Computed properties of ZrIrSb (P-42m)

ZrIrSb was modelled from HfIrSb (F-43m) by rearranging the Sb and Hf atoms into a pattern of space group P-42m, then replacing Hf by Zr.

Structure relaxed by r2SCAN in our DFT code. Relaxed separately: the hybrid HSE06 (our DFT code) and PBEsol (our DFT code).

Computing times, on virtual CPUs of a shared AMD EPYC server
Method | k-points | One run
r2SCAN (our DFT code) | 5×5×6 | 1.8 min on 1 CPU
PBEsol (our DFT code) | 5×5×6 | 65 s on 1 CPU
LAK (VASP) | 5×5×6 | not given
HSE06 (our DFT code) | 5×5×6 | 73 s on 8 CPUs
HSE12s+SOC (our DFT code) | 5×5×6 | 6.6 min on 16 CPUs
One run is the wall time to compute the 12-atom cell from scratch, at fixed geometry with those k-points, plus any analysis of its bands, orbitals and charges, which differs between methods.

HSE06 tends to make a metal's bands too wide and its moments too large, so a GGA is often nearer to measurement. The density of states is a broadened average over interpolated bands, and can be 20% or more from the value at the Fermi level itself.

data_ZrIrSb
_symmetry_space_group_name_H-M 'P-42m'
_symmetry_Int_Tables_number 111
_cell_length_a 6.448
_cell_length_b 6.448
_cell_length_c 6.255
_cell_angle_alpha 90
_cell_angle_beta 90
_cell_angle_gamma 90
loop_
_atom_site_label
_atom_site_fract_x
_atom_site_fract_y
_atom_site_fract_z
Sb1 0.5 0.5 0.5
Sb2 0 0.5 0
Zr1 0 0 0.5
Sb3 0 0 0
Zr2 0 0.5 0.5
Zr3 0.5 0.5 0
Ir1 0.2459 0.2459 0.7437

Property | Method and value
Formation energy (eV/atom) | r2SCAN gives −0.792, HSE06 gives −0.883, PBEsol gives −0.664
Volume per atom (Å³) | r2SCAN gives 21.67, HSE06 gives 21.36, PBEsol gives 21.27
Bulk modulus (GPa) | r2SCAN gives 149, PBEsol gives 151
Density of states within 0.4 eV of E_F (states/eV per atom) | r2SCAN gives 0.25, HSE06 gives 0.12, PBEsol gives 0.33
Shear modulus (GPa) | r2SCAN gives 65, PBEsol gives 62
Debye temperature from elasticity (K) | r2SCAN gives 300, PBEsol gives 292

It has no band gap in r2SCAN, and the states at the Fermi level are mainly Zr d and Ir d. It has none in HSE06 or HSE12s+SOC either.

A sample of this composition has been made, with a cell that fits F-43m (Yadav et al., 2021).

At 0 K, PBEsol finds no imaginary vibration at the zone centre.